InB2NSb2 (Cm)

InB2NSb2 was built from InGa2NSb2 (Cm; itself made from GaSb by substitution) by replacing Ga by B.

The geometry is from r2SCAN (our DFT code, 500 eV cutoff) under symmetry constraints. Values from the hybrid HSE06 (our DFT code) and PBEsol (our DFT code) follow a separate relaxation.

Computing times, on virtual CPUs of a shared AMD EPYC server
Method | k-points | One run
r2SCAN (our DFT code) | 9×7×9 | 2.7 min on 1 CPU
PBEsol (our DFT code) | 9×7×9 | 71 s on 1 CPU
revTPSS (VASP) | 9×7×9 | not given
HSE03 (our DFT code) | 7×6×7 | 86 s on 4 CPUs
HSE06 (our DFT code) | 7×6×7 | 88 s on 4 CPUs
One run is the wall time to compute the 6-atom cell from scratch, at fixed geometry with those k-points, plus any analysis of its bands, orbitals and charges, which differs between methods.

The cell's proportions changed by 72% as it relaxed. A machine-learned potential finds that this structure, once disturbed, distorts and gains at least 261 meV per atom. HSE06 tends to make a metal's bands too wide and its moments too large, so a GGA is often nearer to measurement. The density of states is a broadened average over interpolated bands, and can be 20% or more from the value at the Fermi level itself.

data_InB2NSb2
_symmetry_space_group_name_H-M 'Cm'
_symmetry_Int_Tables_number 8
_cell_length_a 12.002
_cell_length_b 2.838
_cell_length_c 6.757
_cell_angle_alpha 90
_cell_angle_beta 100.26
_cell_angle_gamma 90
loop_
_atom_site_label
_atom_site_fract_x
_atom_site_fract_y
_atom_site_fract_z
N1 0.1284 0 0.8396
B1 0.0233 0 0.9315
B2 0.6787 0 0.8168
In1 0.2871 0 0.2429
Sb1 0.5333 0 0.2149
Sb2 0.8492 0 0.7043

Property | Method and value
Formation energy (eV/atom) | r2SCAN gives 0.192, HSE06 gives 0.238, PBEsol gives 0.178
Volume per atom (Å³) | r2SCAN gives 18.87, HSE06 gives 18.30, PBEsol gives 17.95
Density of states at E_F (states/eV per atom) | r2SCAN gives 0.15, HSE06 gives 0.16, PBEsol gives 0.17
Highest phonon at Γ (cm⁻¹) | r2SCAN gives 943, PBEsol gives 951

It has no band gap in r2SCAN. It has none in HSE03 or HSE06 either. With 12×9×12 k-points in place of 9×7×9, r2SCAN gives a density of states at E_F of 0.21 states/eV per atom. The machine-learned potential PET-OMat-S has no result, as it relaxes the crystal to another structure.

At 0 K, r2SCAN finds it unstable, with imaginary vibration at the zone centre (down to 49i cm⁻¹). In r2SCAN it is unstable against its elements.